Relaxed structures: KLiNb2O6

In KLiNb2O6, every Nb atom was replaced by Ta or Bi. Each began in the structure of KLiNb2O6, and the atoms and the lattice relaxed within its symmetry.

KLiNb2O6 (R32), unstable to distortion according to a learned potential, relaxed in PBE (SIESTA):
{"group": "R32", "cell": {"a": 5.564, "c": 13.883}, "sites": [["K", "3b", 0, 0, 0.5], ["Li", "3a", 0, 0, 0], ["Nb", "6c", 0, 0, 0.2509], ["O", "9d", 0, 0.5758, 0], ["O", "9e", 0, 0.4701, 0.5]]}

KLiTa2O6 (R32), unstable to distortion according to a learned potential, relaxed in PBE (SIESTA):
{"group": "R32", "cell": {"a": 5.567, "c": 13.855}, "sites": [["K", "3b", 0, 0, 0.5], ["Li", "3a", 0, 0, 0], ["O", "9d", 0, 0.5708, 0], ["O", "9e", 0, 0.4701, 0.5], ["Ta", "6c", 0, 0, 0.2507]]}

KLiBi2O6 (R32), unstable to distortion according to a learned potential, relaxed in PBE (SIESTA):
{"group": "R32", "cell": {"a": 5.929, "c": 14.556}, "sites": [["Bi", "6c", 0, 0, 0.252], ["K", "3b", 0, 0, 0.5], ["Li", "3a", 0, 0, 0], ["O", "9d", 0, 0.6293, 0], ["O", "9e", 0, 0.4214, 0.5]]}

KLiBi2O6 (R32), held on the lattice of KLiNb2O6, relaxed in PBEsol (VASP):
{"group": "R32", "cell": {"a": 5.477, "c": 13.748}, "sites": [["Bi", "6c", 0, 0, 0.2532], ["K", "3b", 0, 0, 0.5], ["Li", "3a", 0, 0, 0], ["O", "9d", 0, 0.642, 0], ["O", "9e", 0, 0.4274, 0.5]]}

KLiBi2O6 (R32), held on the lattice of KLiNb2O6, relaxed in PBE (SIESTA):
{"group": "R32", "cell": {"a": 5.564, "c": 13.883}, "sites": [["Bi", "6c", 0, 0, 0.2537], ["K", "3b", 0, 0, 0.5], ["Li", "3a", 0, 0, 0], ["O", "9d", 0, 0.6501, 0], ["O", "9e", 0, 0.4179, 0.5]]}
